Computed properties of Ag5Se4 (I4/m)

The starting structure is a calculated one from the Alexandria database (agm005537189).

Method
The geometry is from PBEsol (our DFT code, 420 eV cutoff) under symmetry constraints. Single-point runs followed with the hybrid HSE06 (our DFT code). Values from the machine-learned potential PET-MAD-S 1.6 follow a separate relaxation.

Computing times, on virtual CPUs of a shared AMD EPYC server
Method | k-points | One run
PBEsol (our DFT code) | 7×7×7 | 58 s on 1 CPU
r2SCAN (VASP) | 7×7×7 | not given
HSE06 (our DFT code) | 7×7×7 | 44 s on 16 CPUs
PET-MAD-S 1.6 | n/a | under 1 s on 1 CPU
One run is the wall time to compute the 9-atom cell from scratch, at fixed geometry with those k-points, plus any analysis of its bands, orbitals and charges, which differs between methods.

HSE06 tends to make a metal's bands too wide and its moments too large, so a GGA is often nearer to measurement. The density of states is a broadened average over interpolated bands, and can be 20% or more from the value at the Fermi level itself.

Structure
The crystal is tetragonal (I4/m). Its primitive cell in extended XYZ format, in Å:
9
Lattice="-5.0184 5.0184 2.1565 5.0184 -5.0184 2.1565 5.0184 5.0184 -2.1565" pbc="T T T"
Se 7.567 0.386 0
Se -2.548 4.632 2.157
Se 0.386 2.47 0
Se 4.632 2.548 2.157
Ag 0 0 0
Ag 3.348 2.141 0
Ag 1.67 2.877 2.157
Ag 2.141 6.689 0
Ag 2.877 -1.67 2.157

Stability
At 0 K, PBEsol finds no imaginary vibration at the zone centre. In PBEsol it is unstable against its elements.

Properties
Property | PBEsol | HSE06 | PET-MAD-S 1.6
Formation energy (eV/atom) | 0.039 | n/a | −0.027
Volume per atom (Å³) | 24.14 | n/a | 25.52
Bulk modulus (GPa) | 51 | n/a | 47
Density of states at E_F (states/eV per atom) | 0.47 | 0.38 | n/a
Shear modulus (GPa) | 6 | n/a | 8
Debye temperature from elasticity (K) | 112 | n/a | 133
Highest phonon at Γ (cm⁻¹) | 236 | n/a | 225

It has no band gap in PBEsol, and the states at the Fermi level are mainly Se p and Ag d. It has none in HSE06 either.